Relaxed structures: CdSn5S6

One point defect at a time was put into CdSn5S6: S-on-Sn antisite (site 3 of 5); Cd-on-Sn antisite (site 3 of 5); Sn vacancy (site 4 of 5). The perfect cell has 24 atoms. Its lattice was held, and the atoms relaxed.

A neutral S-on-Sn antisite (site 3 of 5) in CdSn5S6 (Pm), 24-atom cell, relaxed in r2SCAN+rVV10:
24
Lattice="0.9053 -5.8864 -3.9995 -0.9053 5.8864 -3.9995 11.1767 5.7762 0" pbc="T T T"
S 3.171 1.801 -6.3
S 7.795 1.131 -6.083
Sn 10.821 3.946 -6.06
S 10.947 6.526 -6.119
Sn 6.693 4.41 -5.958
Cd 2.803 4.496 -5.973
Sn 2.24 -4.324 -3.999
S 1.586 -1.876 -3.999
S 9.436 -1.375 -3.999
S 5.129 -0.45 -3.999
Sn 9.492 1.259 -3.999
Sn 1.649 1.368 -3.999
S 5.155 1.593 -3.999
S 0.908 4.009 -3.999
S 8.675 4.495 -3.999
S 4.42 5.089 -3.999
Sn 8.648 7.151 -3.999
Sn 4.404 7.645 -3.999
Sn 6.693 4.41 -2.041
Cd 2.803 4.496 -2.025
S 7.795 1.131 -1.916
Sn 10.821 3.946 -1.939
S 10.947 6.526 -1.88
S 3.171 1.801 -1.699

A neutral S-on-Sn antisite (site 3 of 5) in CdSn5S6 (Pm), 24-atom cell, relaxed in rVV10:
24
Lattice="0.872 -5.9649 -4.0857 -0.872 5.9649 -4.0857 11.4913 5.9649 0" pbc="T T T"
S 3.293 1.807 -6.363
S 7.907 1.204 -6.226
Sn 11.166 4.245 -6.183
S 11.192 6.874 -6.241
Cd 2.927 4.545 -6.113
Sn 6.927 4.495 -6.087
Sn 2.322 -4.372 -4.086
S 1.701 -1.798 -4.086
S 9.688 -1.369 -4.086
S 5.32 -0.506 -4.086
Sn 9.647 1.365 -4.086
Sn 1.562 1.451 -4.086
S 5.307 1.555 -4.086
S 0.945 4.228 -4.086
S 8.92 4.58 -4.086
S 4.572 5.081 -4.086
Sn 8.846 7.34 -4.086
Sn 4.603 7.686 -4.086
Cd 2.927 4.545 -2.059
Sn 6.927 4.495 -2.084
Sn 11.166 4.245 -1.989
S 7.907 1.204 -1.945
S 11.192 6.874 -1.931
S 3.293 1.807 -1.809

A neutral Cd-on-Sn antisite (site 3 of 5) in CdSn5S6 (Pm), 24-atom cell, relaxed in r2SCAN+rVV10:
24
Lattice="0.9053 -5.8864 -3.9995 -0.9053 5.8864 -3.9995 11.1767 5.7762 0" pbc="T T T"
S 3.603 1.862 -6
Sn 10.806 3.998 -5.969
Cd 2.801 4.393 -5.978
Sn 6.596 4.486 -6.041
S 10.85 6.574 -5.985
S 7.64 1.21 -5.901
Sn 2.341 -4.583 -3.999
S 1.68 -1.906 -3.999
S 9.429 -1.309 -3.999
S 5.265 -0.915 -3.999
Sn 1.456 1.32 -3.999
Sn 9.5 1.305 -3.999
Cd 5.261 1.595 -3.999
S 0.799 3.978 -3.999
S 8.54 4.611 -3.999
S 4.344 5.139 -3.999
Sn 8.548 7.201 -3.999
Sn 4.446 7.724 -3.999
S 7.64 1.21 -2.098
S 3.603 1.862 -1.999
Sn 10.806 3.998 -2.03
Cd 2.801 4.393 -2.021
Sn 6.596 4.486 -1.958
S 10.85 6.574 -2.014

A neutral Cd-on-Sn antisite (site 3 of 5) in CdSn5S6 (Pm), 24-atom cell, relaxed in rVV10:
24
Lattice="0.872 -5.9649 -4.0857 -0.872 5.9649 -4.0857 11.4913 5.9649 0" pbc="T T T"
Sn 6.876 4.597 -6.163
S 3.649 1.791 -6.125
Sn 11.159 4.291 -6.124
Cd 2.942 4.427 -6.129
S 11.109 6.917 -6.111
S 7.756 1.331 -6.02
Sn 2.316 -4.586 -4.086
S 1.763 -1.747 -4.086
S 9.731 -1.242 -4.086
S 5.44 -1.025 -4.086
Sn 1.47 1.381 -4.086
Cd 5.332 1.52 -4.086
Sn 9.668 1.464 -4.086
S 0.867 4.216 -4.086
S 8.8 4.752 -4.086
S 4.55 5.029 -4.086
Sn 8.747 7.415 -4.086
Sn 4.594 7.696 -4.086
S 7.756 1.331 -2.152
S 11.109 6.917 -2.06
S 3.649 1.791 -2.046
Sn 11.159 4.291 -2.047
Cd 2.942 4.427 -2.043
Sn 6.876 4.597 -2.009

A neutral Sn vacancy (site 4 of 5) in CdSn5S6 (Pm), 24-atom cell, relaxed in r2SCAN+rVV10:
23
Lattice="0.9053 -5.8864 -3.9995 -0.9053 5.8864 -3.9995 11.1767 5.7762 0" pbc="T T T"
S 7.621 1.295 -5.999
S 3.5 1.604 -5.999
Sn 10.402 4.166 -5.999
Cd 2.76 4.431 -5.999
S 10.867 6.743 -5.999
S 5.398 -1.049 -4.069
Sn 8.514 7.231 -4.058
Sn 2.345 -4.452 -4.007
S 1.902 -1.909 -4.01
S 9.567 -1.226 -4.029
Sn 1.44 1.434 -3.992
Sn 5.418 1.486 -3.987
S 0.997 3.978 -3.989
S 8.662 4.66 -3.97
Sn 4.513 7.373 -4.012
Sn 9.42 1.345 -3.941
S 4.493 4.838 -3.93
S 3.486 1.412 -2
S 7.672 1.39 -2
Sn 10.465 4.192 -2
Sn 6.471 4.509 -2
Cd 2.68 4.555 -2
S 10.915 6.764 -2

A neutral Sn vacancy (site 4 of 5) in CdSn5S6 (Pm), 24-atom cell, relaxed in rVV10:
23
Lattice="0.872 -5.9649 -4.0857 -0.872 5.9649 -4.0857 11.4913 5.9649 0" pbc="T T T"
Cd 3.692 -1.283 -6.129
S 7.766 1.301 -6.129
S 3.56 1.621 -6.129
Cd 2.922 4.527 -6.129
Sn 10.948 4.518 -6.129
S 10.999 7.235 -6.129
S 5.57 -1.157 -4.194
Sn 8.637 7.313 -4.161
Sn 2.254 -4.397 -4.103
S 1.98 -1.776 -4.094
Sn 5.471 1.479 -4.079
Sn 1.382 1.568 -4.069
S 1.108 4.189 -4.077
S 9.122 4.569 -4.062
Sn 4.599 7.444 -4.092
S 8.25 10.534 -4.109
Sn 9.509 1.349 -4.011
S 4.698 4.808 -3.977
S 3.599 1.377 -2.043
S 7.705 1.382 -2.043
Sn 6.734 4.542 -2.043
Sn 10.996 4.558 -2.043
S 10.995 7.28 -2.043
